Relaxed structures: InCuO

A uniaxial stress strained InCuO along [100]. Positive strain is tensile. Indices refer to the conventional cell of the ordered crystal (P2/c). The atoms and the rest of the lattice relaxed, so that the only stress is the imposed one.

InCuO (P2/c), +1.5% uniaxial strain along [100], relaxed in PBEsol (Quantum ESPRESSO) (doubtful):
{"group": "P2/c", "cell": {"a": 4.802, "b": 6.642, "c": 6.557, "beta": 103.79}, "sites": [["Cu", "2d", 0.5, 0, 0], ["Cu", "2e", 0, 0.1707, 0.75], ["In", "2b", 0.5, 0.5, 0], ["In", "2e", 0, 0.2734, 0.25], ["O", "4g", 0.2362, 0.1919, 0.0083]]}

InCuO (P2/c), +3% uniaxial strain along [100], relaxed in PBEsol (Quantum ESPRESSO) (doubtful):
{"group": "P2/c", "cell": {"a": 4.873, "b": 6.576, "c": 6.56, "beta": 104.46}, "sites": [["Cu", "2d", 0.5, 0, 0], ["Cu", "2e", 0, 0.1714, 0.75], ["In", "2b", 0.5, 0.5, 0], ["In", "2e", 0, 0.2713, 0.25], ["O", "4g", 0.2367, 0.1915, 0.0092]]}

InCuO (P2/c), +4.5% uniaxial strain along [100], relaxed in PBEsol (Quantum ESPRESSO) (doubtful):
{"group": "P2/c", "cell": {"a": 4.944, "b": 6.506, "c": 6.536, "beta": 104.98}, "sites": [["Cu", "2d", 0.5, 0, 0], ["Cu", "2e", 0, 0.1724, 0.75], ["In", "2b", 0.5, 0.5, 0], ["In", "2e", 0, 0.2709, 0.25], ["O", "4g", 0.2372, 0.1908, 0.0107]]}

InCuO (P2/c), +4.5% uniaxial strain along [100], other dimensions held, relaxed in PBEsol (Quantum ESPRESSO) (doubtful):
{"group": "P2/c", "cell": {"a": 4.944, "b": 6.71, "c": 6.57, "beta": 103.67}, "sites": [["Cu", "2d", 0.5, 0, 0], ["Cu", "2e", 0, 0.171, 0.75], ["In", "2b", 0.5, 0.5, 0], ["In", "2e", 0, 0.2623, 0.25], ["O", "4g", 0.2429, 0.1925, 0.0025]]}
